Crystal record: GeBiGaTe4 (R3m)

The starting structure is that of GeBi2Te4 (R-3m), with 1/2 of the Bi replaced by Ga in one ordered arrangement.

rev-vdW-DF2: plane-wave DFT (VASP), gave the structure

Computing times, on virtual CPUs of a shared server
Method | k-points | One run
rev-vdW-DF2 (VASP) | 10×10×10 | 2.4 min on 12 CPUs
One run is the wall time to compute the 7-atom cell from scratch, at fixed geometry with those k-points, plus any analysis of its bands, orbitals and charges, which differs between methods.

A machine-learned potential finds that this structure, once disturbed, distorts and gains at least 18 meV per atom. The density of states is a broadened average over interpolated bands, and can be 20% or more from the value at the Fermi level itself.

Property | rev-vdW-DF2
Formation energy (eV/atom) | −0.149
Volume per atom (Å³) | 29.63
Density of states at E_F (states/eV per atom) | 0.29

It has no band gap in rev-vdW-DF2, and the states at the Fermi level are mainly Te p.

The crystal is trigonal, R3m (No. 160, hexagonal axes), with a = 4.227 Å, c = 40.221 Å. Its sites are Ga 3a (0, 0, 0.4258); Ge 3a (0, 0, 0.0042); Te 3a (0, 0, 0.8620), 3a (0, 0, 0.1262), 3a (0, 0, 0.7123), 3a (0, 0, 0.2951); Bi 3a (0, 0, 0.5744).